Relaxed structures: TaC

Biaxial strain was applied to TaC in the (10-10) plane. Positive strain is tensile. The atoms and the rest of the lattice relaxed, so that the only stress is the imposed one.

TaC (P-62m), -1% biaxial strain in the (10-10) plane, relaxed in r2SCAN (VASP):
{"group": "Amm2", "cell": {"a": 2.971, "b": 9.336, "c": 5.247}, "sites": [["C", "2a", 0, 0, 0.5993], ["C", "4d", 0, 0.2023, 0.1975], ["Ta", "2a", 0, 0, 0.0081], ["Ta", "4e", 0.5, 0.1657, 0.4987]]}

TaC (P-62m), -1% biaxial strain in the (10-10) plane, relaxed in PBEsol (VASP):
{"group": "Amm2", "cell": {"a": 2.968, "b": 9.238, "c": 5.197}, "sites": [["C", "2a", 0, 0, 0.5947], ["C", "4d", 0, 0.2037, 0.1996], ["Ta", "2a", 0, 0, 0.0074], ["Ta", "4e", 0.5, 0.1656, 0.4994]]}

TaC (P-62m), -2% biaxial strain in the (10-10) plane, relaxed in r2SCAN (VASP):
{"group": "Amm2", "cell": {"a": 2.941, "b": 9.459, "c": 5.194}, "sites": [["C", "2a", 0, 0, 0.6028], ["C", "4d", 0, 0.202, 0.194], ["Ta", "2a", 0, 0, 0.0133], ["Ta", "4e", 0.5, 0.1651, 0.498]]}

TaC (P-62m), -2% biaxial strain in the (10-10) plane, relaxed in PBEsol (VASP):
{"group": "Amm2", "cell": {"a": 2.938, "b": 9.389, "c": 5.144}, "sites": [["C", "2a", 0, 0, 0.5991], ["C", "4d", 0, 0.2031, 0.1947], ["Ta", "2a", 0, 0, 0.0139], ["Ta", "4e", 0.5, 0.1646, 0.4988]]}

TaC (P-62m), -3% biaxial strain in the (10-10) plane, relaxed in r2SCAN (VASP):
{"group": "Amm2", "cell": {"a": 2.911, "b": 9.577, "c": 5.141}, "sites": [["C", "2a", 0, 0, 0.6067], ["C", "4d", 0, 0.2019, 0.1902], ["Ta", "2a", 0, 0, 0.0185], ["Ta", "4e", 0.5, 0.1643, 0.4973]]}

TaC (P-62m), -3% biaxial strain in the (10-10) plane, relaxed in PBEsol (VASP):
{"group": "Amm2", "cell": {"a": 2.908, "b": 9.511, "c": 5.092}, "sites": [["C", "2a", 0, 0, 0.602], ["C", "4d", 0, 0.2029, 0.191], ["Ta", "2a", 0, 0, 0.0191], ["Ta", "4e", 0.5, 0.1637, 0.4985]]}

TaC (P-62m), -3% biaxial strain in the (10-10) plane, other dimensions held, relaxed in r2SCAN (VASP):
{"group": "Amm2", "cell": {"a": 2.911, "b": 9.18, "c": 5.141}, "sites": [["C", "2a", 0, 0, 0.5966], ["C", "4d", 0, 0.2032, 0.1983], ["Ta", "2a", 0, 0, 0.0085], ["Ta", "4e", 0.5, 0.1655, 0.4992]]}

TaC (P-62m), -3% biaxial strain in the (10-10) plane, other dimensions held, relaxed in PBEsol (VASP):
{"group": "Amm2", "cell": {"a": 2.908, "b": 9.092, "c": 5.092}, "sites": [["C", "2a", 0, 0, 0.5918], ["C", "4d", 0, 0.2044, 0.2002], ["Ta", "2a", 0, 0, 0.0077], ["Ta", "4e", 0.5, 0.1655, 0.5]]}
